Relaxed structures: CeAu2Si2

In CeAu2Si2, every Si atom was replaced by Ga, Sn or Pb. Each began in the structure of CeAu2Si2, and the atoms and the lattice relaxed within its symmetry.

CeAu2Si2 (I4/mmm), spin-polarized, relaxed in PBEsol (VASP):
{"group": "I4/mmm", "cell": {"a": 4.262, "c": 10.141}, "sites": [["Au", "4d", 0, 0.5, 0.25], ["Ce", "2a", 0, 0, 0], ["Si", "4e", 0, 0, 0.3862]]}

CeAu2Si2 (I4/mmm), spin-polarized, relaxed in LDA (GPAW):
{"group": "I4/mmm", "cell": {"a": 4.252, "c": 10.076}, "sites": [["Au", "4d", 0, 0.5, 0.25], ["Ce", "2a", 0, 0, 0], ["Si", "4e", 0, 0, 0.3862]]}

CeAu2Si2 (I4/mmm), spin-polarized, relaxed in r2SCAN (VASP):
{"group": "I4/mmm", "cell": {"a": 4.33, "c": 10.173}, "sites": [["Au", "4d", 0, 0.5, 0.25], ["Ce", "2a", 0, 0, 0], ["Si", "4e", 0, 0, 0.3857]]}

CeAu2Si2 (I4/mmm), spin-polarized, relaxed in OFR2 (VASP):
{"group": "I4/mmm", "cell": {"a": 4.299, "c": 10.12}, "sites": [["Au", "4d", 0, 0.5, 0.25], ["Ce", "2a", 0, 0, 0], ["Si", "4e", 0, 0, 0.3856]]}

CeAu2Ga2 (I4/mmm), spin-polarized, relaxed in PBEsol (VASP):
{"group": "I4/mmm", "cell": {"a": 4.404, "c": 10.131}, "sites": [["Au", "4d", 0, 0.5, 0.25], ["Ce", "2a", 0, 0, 0], ["Ga", "4e", 0, 0, 0.3814]]}

CeAu2Ga2 (I4/mmm), spin-polarized, relaxed in LDA (GPAW):
{"group": "I4/mmm", "cell": {"a": 4.376, "c": 10.098}, "sites": [["Au", "4d", 0, 0.5, 0.25], ["Ce", "2a", 0, 0, 0], ["Ga", "4e", 0, 0, 0.3817]]}

CeAu2Ga2 (I4/mmm), spin-polarized, relaxed in OFR2 (VASP):
{"group": "I4/mmm", "cell": {"a": 4.455, "c": 10.013}, "sites": [["Au", "4d", 0, 0.5, 0.25], ["Ce", "2a", 0, 0, 0], ["Ga", "4e", 0, 0, 0.3796]]}

CeAu2Sn2 (I4/mmm), spin-polarized, unstable to distortion according to a learned potential, relaxed in LDA (GPAW):
{"group": "I4/mmm", "cell": {"a": 4.565, "c": 10.985}, "sites": [["Au", "4d", 0, 0.5, 0.25], ["Ce", "2a", 0, 0, 0], ["Sn", "4e", 0, 0, 0.3774]]}

CeAu2Sn2 (I4/mmm), spin-polarized, unstable to distortion according to a learned potential, relaxed in r2SCAN (VASP):
{"group": "I4/mmm", "cell": {"a": 4.706, "c": 11.061}, "sites": [["Au", "4d", 0, 0.5, 0.25], ["Ce", "2a", 0, 0, 0], ["Sn", "4e", 0, 0, 0.3749]]}

CeAu2Ga2 (I4/mmm), held on the lattice of CeAu2Si2, spin-polarized, relaxed in PBEsol (VASP):
{"group": "I4/mmm", "cell": {"a": 4.262, "c": 10.141}, "sites": [["Au", "4d", 0, 0.5, 0.25], ["Ce", "2a", 0, 0, 0], ["Ga", "4e", 0, 0, 0.3849]]}

CeAu2Ga2 (I4/mmm), held on the lattice of CeAu2Si2, spin-polarized, relaxed in LDA (GPAW):
{"group": "I4/mmm", "cell": {"a": 4.252, "c": 10.076}, "sites": [["Au", "4d", 0, 0.5, 0.25], ["Ce", "2a", 0, 0, 0], ["Ga", "4e", 0, 0, 0.3847]]}

CeAu2Ga2 (I4/mmm), held on the lattice of CeAu2Si2, spin-polarized, relaxed in OFR2 (VASP):
{"group": "I4/mmm", "cell": {"a": 4.299, "c": 10.12}, "sites": [["Au", "4d", 0, 0.5, 0.25], ["Ce", "2a", 0, 0, 0], ["Ga", "4e", 0, 0, 0.3836]]}
